Relaxed structures: W2RuNi2Si4

Films of W2RuNi2Si4 with (11-20) faces were cut to different thicknesses. Each has the bulk's composition, and bare surfaces. Indices refer to the conventional cell of the ordered crystal (P3m1). The in-plane lattice was held at the bulk's, and all atoms relaxed.

The (11-20) surface of W2RuNi2Si4 (P3m1), 3.9 Å film, relaxed in r2SCAN:
18
Lattice="9.952 0 0 0 6.7871 0 0 0 14.9547" pbc="T T F"
Ni 6.812 0.973 6.363
Si 7.351 3.422 6.432
Ru 9.824 3.562 6.354
W 9.137 1.117 6.586
Si 2.253 3.609 6.566
Si 0.877 5.903 6.593
Si 4.333 0.768 6.811
W 5.914 5.562 6.814
Ni 3.259 5.627 6.858
Ni 3.259 2.233 8.097
W 5.914 2.169 8.141
Si 4.333 4.161 8.144
Si 2.253 0.216 8.389
Si 0.877 2.509 8.361
W 9.137 4.51 8.369
Si 7.351 0.028 8.523
Ru 9.824 0.168 8.601
Ni 6.812 4.367 8.592

The (11-20) surface of W2RuNi2Si4 (P3m1), 3.9 Å film, relaxed in PBEsol:
18
Lattice="9.9157 0 0 0 6.7715 0 0 0 14.9547" pbc="T T F"
Ru 9.786 3.571 6.34
Ni 6.776 0.962 6.373
Si 7.323 3.395 6.435
Si 2.256 3.59 6.548
W 9.101 1.136 6.611
Si 0.872 5.903 6.593
Si 4.324 0.772 6.784
W 5.884 5.531 6.794
Ni 3.256 5.61 6.86
Ni 3.256 2.225 8.095
W 5.884 2.146 8.161
Si 4.324 4.158 8.171
W 9.101 4.522 8.343
Si 2.256 0.205 8.407
Si 0.872 2.517 8.362
Si 7.323 0.01 8.52
Ru 9.786 0.185 8.615
Ni 6.776 4.348 8.582

The (11-20) surface of W2RuNi2Si4 (P3m1), 3.9 Å film, relaxed in r2SCAN+rVV10:
18
Lattice="9.9295 0 0 0 6.7729 0 0 0 14.9547" pbc="T T F"
Ru 9.805 3.55 6.347
Ni 6.779 0.973 6.39
Si 7.33 3.4 6.428
Si 2.264 3.599 6.548
W 9.11 1.115 6.597
Si 0.885 5.891 6.604
Si 4.32 0.789 6.768
W 5.887 5.543 6.782
Ni 3.269 5.619 6.859
Ni 3.269 2.232 8.096
W 5.887 2.156 8.172
Si 4.32 4.175 8.187
Si 2.264 0.213 8.407
Si 0.885 2.504 8.351
W 9.11 4.501 8.358
Si 7.33 0.014 8.527
Ru 9.805 0.164 8.607
Ni 6.779 4.359 8.564

The (11-20) surface of W2RuNi2Si4 (P3m1), 5.9 Å film, relaxed in r2SCAN:
27
Lattice="9.952 0 0 0 6.7871 0 0 0 16.9095" pbc="T T F"
W 9.109 1.063 6.39
Si 7.372 3.376 6.386
Si 0.886 5.816 6.436
Ru 9.947 3.389 6.492
W 5.824 5.55 6.542
Ni 6.67 1.033 6.597
Si 2.367 3.612 6.656
Si 4.33 0.908 6.809
Ni 3.307 5.671 6.766
Si 2.302 0.1 8.455
Ru 9.809 0.158 8.455
Ni 3.327 2.28 8.455
W 5.835 2.296 8.455
Si 0.91 2.355 8.455
Si 4.282 4.477 8.455
Ni 6.71 4.501 8.455
W 9.092 4.5 8.455
Si 7.388 6.731 8.455
Si 4.33 0.908 10.101
Ni 3.307 5.671 10.144
Ni 6.67 1.033 10.313
Si 2.367 3.612 10.254
Ru 9.947 3.389 10.417
W 5.824 5.55 10.368
W 9.109 1.063 10.519
Si 7.372 3.376 10.524
Si 0.886 5.816 10.474

The (11-20) surface of W2RuNi2Si4 (P3m1), 5.9 Å film, relaxed in PBEsol:
27
Lattice="9.9157 0 0 0 6.7715 0 0 0 16.9095" pbc="T T F"
W 9.072 1.076 6.399
Si 7.347 3.373 6.387
Si 0.874 5.801 6.435
Ru 9.907 3.387 6.49
Ni 6.654 1.033 6.585
W 5.804 5.532 6.551
Si 2.36 3.594 6.672
Si 4.323 0.896 6.837
Ni 3.289 5.653 6.77
Si 2.285 0.088 8.455
Ru 9.772 0.165 8.455
Ni 3.307 2.267 8.455
W 5.826 2.29 8.455
Si 0.894 2.353 8.455
Si 4.275 4.458 8.455
Ni 6.696 4.494 8.455
W 9.06 4.501 8.455
Si 7.355 6.721 8.455
Si 4.323 0.896 10.073
Ni 3.289 5.653 10.14
Si 2.36 3.594 10.238
Ni 6.654 1.033 10.325
Ru 9.907 3.387 10.419
W 5.804 5.532 10.359
W 9.072 1.076 10.511
Si 7.347 3.373 10.522
Si 0.874 5.801 10.474

The (11-20) surface of W2RuNi2Si4 (P3m1), 5.9 Å film, relaxed in r2SCAN+rVV10:
27
Lattice="9.9295 0 0 0 6.7729 0 0 0 16.9095" pbc="T T F"
W 9.087 1.058 6.393
Si 7.354 3.374 6.384
Si 0.885 5.802 6.434
Ru 9.927 3.379 6.493
W 5.809 5.541 6.543
Ni 6.647 1.034 6.599
Si 2.378 3.587 6.642
Si 4.305 0.923 6.786
Ni 3.302 5.659 6.762
Si 2.304 0.098 8.455
Ru 9.788 0.155 8.455
Si 0.914 2.349 8.455
Ni 3.327 2.271 8.455
W 5.823 2.291 8.455
Si 4.263 4.471 8.455
Ni 6.69 4.493 8.455
W 9.071 4.487 8.455
Si 7.37 6.72 8.455
Si 4.305 0.923 10.123
Ni 3.302 5.659 10.147
Ni 6.647 1.034 10.311
Si 2.378 3.587 10.268
Ru 9.927 3.379 10.417
W 5.809 5.541 10.366
W 9.087 1.058 10.516
Si 7.354 3.374 10.526
Si 0.885 5.802 10.475

The (11-20) surface of W2RuNi2Si4 (P3m1), 7.8 Å film, relaxed in r2SCAN:
36
Lattice="9.952 0 0 0 6.7871 0 0 0 18.8642" pbc="T T F"
Ru 0.134 3.313 6.347
Si 7.308 3.423 6.382
W 9.091 1.114 6.501
Si 2.621 3.289 6.525
Si 0.846 5.875 6.471
Ni 6.593 1.075 6.604
W 5.775 5.599 6.588
Si 4.136 1.076 6.666
Ni 3.272 5.634 6.74
W 9.119 4.515 8.221
Si 0.957 2.357 8.368
Si 7.407 6.755 8.426
Si 2.368 0.059 8.479
Ru 9.875 0.13 8.55
W 5.805 2.258 8.469
Si 4.235 4.481 8.457
Ni 6.684 4.489 8.49
Ni 3.339 2.249 8.588
Ru 9.875 3.524 10.315
Ni 3.339 5.643 10.276
Si 4.235 1.088 10.407
Ni 6.684 1.096 10.374
Si 7.407 3.361 10.439
Si 2.368 3.453 10.385
W 5.805 5.652 10.395
Si 0.957 5.75 10.497
W 9.119 1.121 10.643
Ni 3.272 2.24 12.125
Si 4.136 4.469 12.199
W 5.775 2.205 12.276
Ni 6.593 4.469 12.26
Si 2.621 6.683 12.339
Si 0.846 2.481 12.393
W 9.091 4.508 12.363
Si 7.308 0.029 12.482
Ru 0.134 6.706 12.517

The (11-20) surface of W2RuNi2Si4 (P3m1), 7.8 Å film, relaxed in PBEsol:
36
Lattice="9.9157 0 0 0 6.7715 0 0 0 18.8642" pbc="T T F"
Ru 0.103 3.319 6.353
Si 7.288 3.418 6.387
W 9.056 1.107 6.508
Si 2.568 3.337 6.529
Si 0.848 5.843 6.47
Ni 6.583 1.071 6.594
W 5.75 5.583 6.621
Si 4.148 1.043 6.689
Ni 3.262 5.618 6.758
W 9.083 4.505 8.238
Si 0.941 2.352 8.362
Si 7.389 6.738 8.426
Si 2.366 0.055 8.495
Ru 9.849 0.123 8.547
W 5.791 2.256 8.461
Si 4.223 4.467 8.482
Ni 6.674 4.476 8.506
Ni 3.319 2.245 8.562
Ru 9.849 3.509 10.317
Ni 3.319 5.631 10.302
Si 4.223 1.081 10.382
Ni 6.674 1.09 10.358
Si 2.366 3.441 10.369
Si 7.389 3.353 10.438
W 5.791 5.641 10.403
Si 0.941 5.738 10.502
W 9.083 1.12 10.626
Ni 3.262 2.232 12.106
W 5.75 2.197 12.243
Si 4.148 4.429 12.175
Ni 6.583 4.456 12.27
Si 2.568 6.723 12.335
Si 0.848 2.458 12.395
W 9.056 4.492 12.357
Si 7.288 0.032 12.477
Ru 0.103 6.705 12.512

The (11-20) surface of W2RuNi2Si4 (P3m1), 7.8 Å film, relaxed in r2SCAN+rVV10:
36
Lattice="9.9295 0 0 0 6.7729 0 0 0 18.8642" pbc="T T F"
Ru 0.132 3.307 6.347
Si 7.291 3.415 6.379
W 9.068 1.111 6.505
Si 2.617 3.284 6.523
Si 0.846 5.864 6.47
Ni 6.577 1.072 6.606
W 5.761 5.586 6.59
Si 4.126 1.075 6.663
Ni 3.265 5.622 6.741
W 9.098 4.504 8.223
Si 0.956 2.352 8.366
Si 7.392 6.741 8.428
Si 2.367 0.058 8.482
W 5.794 2.253 8.47
Si 4.222 4.473 8.461
Ni 6.668 4.48 8.491
Ru 9.855 0.128 8.552
Ni 3.333 2.245 8.586
Ru 9.855 3.514 10.312
Ni 3.333 5.632 10.278
Si 4.222 1.086 10.403
Ni 6.668 1.093 10.374
Si 2.367 3.444 10.382
Si 7.392 3.355 10.436
W 5.794 5.639 10.394
Si 0.956 5.738 10.498
W 9.098 1.118 10.641
Ni 3.265 2.236 12.123
Si 4.126 4.461 12.201
W 5.761 2.2 12.274
Ni 6.577 4.459 12.258
Si 2.617 6.671 12.341
Si 0.846 2.477 12.394
W 9.068 4.497 12.359
Si 7.291 0.028 12.485
Ru 0.132 6.694 12.517
